Relaxed structures: PbCaSn2O6

Hydrostatic pressure was applied to PbCaSn2O6. The atoms and the lattice relaxed at each pressure.

PbCaSn2O6 (P4/mmm), at 4 GPa, relaxed in PBE (VASP):
{"group": "P4/mmm", "cell": {"a": 4.06, "c": 8.124}, "sites": [["Ca", "1a", 0, 0, 0], ["O", "1c", 0.5, 0.5, 0], ["O", "1d", 0.5, 0.5, 0.5], ["O", "4i", 0, 0.5, 0.2404], ["Pb", "1b", 0, 0, 0.5], ["Sn", "2h", 0.5, 0.5, 0.2475]]}

PbCaSn2O6 (P4/mmm), at 8 GPa, relaxed in PBE (VASP):
{"group": "P4/mmm", "cell": {"a": 4.029, "c": 8.062}, "sites": [["Ca", "1a", 0, 0, 0], ["O", "1c", 0.5, 0.5, 0], ["O", "1d", 0.5, 0.5, 0.5], ["O", "4i", 0, 0.5, 0.2403], ["Pb", "1b", 0, 0, 0.5], ["Sn", "2h", 0.5, 0.5, 0.2476]]}

PbCaSn2O6 (P4/mmm), at 12 GPa, relaxed in PBE (VASP):
{"group": "P4/mmm", "cell": {"a": 4.002, "c": 8.006}, "sites": [["Ca", "1a", 0, 0, 0], ["O", "1c", 0.5, 0.5, 0], ["O", "1d", 0.5, 0.5, 0.5], ["O", "4i", 0, 0.5, 0.2402], ["Pb", "1b", 0, 0, 0.5], ["Sn", "2h", 0.5, 0.5, 0.2477]]}

PbCaSn2O6 (P4/mmm), at 16 GPa, relaxed in PBE (VASP):
{"group": "P4/mmm", "cell": {"a": 3.976, "c": 7.955}, "sites": [["Ca", "1a", 0, 0, 0], ["O", "1c", 0.5, 0.5, 0], ["O", "1d", 0.5, 0.5, 0.5], ["O", "4i", 0, 0.5, 0.24], ["Pb", "1b", 0, 0, 0.5], ["Sn", "2h", 0.5, 0.5, 0.2478]]}
